Crystal record: VMn2BAs (Cmcm)

The starting structure is that of V3CP (Cmcm), with the V on one of its sites replaced by Mn, C replaced by B, and P replaced by As.

VASP relaxed the atoms and the lattice in PBE, with PBE PAW potentials (B, V_pv, Mn_pv, As), a 520 eV cutoff, Gaussian smearing of 0.1 eV and 9×9×3 k-points along the computed cell's own vectors. The spins are collinear and spin–orbit coupling is left out, so no moment has an orbital part. An atom's moment is the part within a sphere round it, so the atoms' moments needn't add up to the cell's. In a test, such moments on V to Ni lay typically 0.2 to 0.4 μB from measured ordered moments. In a test, a search of spin orders like the one below ended with antiparallel spins for three in four known antiferromagnets, and with parallel ones for seven in eight ferromagnets.

Computing times, on virtual CPUs of a shared Intel Xeon server
Method | k-points | Work | Runs | Total CPU time
PBE (VASP) | 9×9×3 | 1 cell of 10 atoms, relaxed | 7 | 2.6 h
A total includes any relaxation, mostly from another method's geometry, and further runs for band edges, spin states, other properties or references, whose cells and meshes can differ.

The PBE formation energy is against the pure elements, each relaxed by the same method, and has no fitted corrections. In a test on known compounds, such values lay typically 0.05 eV per atom from measured enthalpies, and over 0.18 in one case of ten. It doesn't show whether the crystal is stable against other compounds.

The crystal is orthorhombic, Cmcm (No. 63), with a = 3.237 Å, b = 9.146 Å, c = 8.047 Å. These and the sites are of the conventional cell, and the computed one has 10 atoms.

Element | Site | Position | Spin moment in PBE (μB)
B | 4a | 0, 0, 0 | −0.11
V | 4c | 0, 0.0511, 3/4 | 0.07
Mn | 8f | 0, 0.6351, 0.0502 | 2.24
As | 4c | 0, 0.2413, 1/4 | −0.05

Net spin moment of the 10-atom cell: PBE gives 8.78 μB
Formation energy: PBE gives −0.193 eV/atom
Volume: PBE gives 11.91 Å³ per atom

In PBE the state given has parallel spins, and no gap or one of under 0.1 eV. Its spins started with sizes of 2.5 μB on V and 4 μB on Mn. The crystal was first relaxed from a start with parallel spins, and two other patterns of signs were then tried at that geometry. The first state is the one given. The nearest other had antiparallel spins that cancel, and lay 23 meV per atom of Mn above it. An order that wasn't tried may lie lower. The relaxation kept the symmetry of the atoms and their starting spins. Any distortions of under 0.02 Å were then averaged out.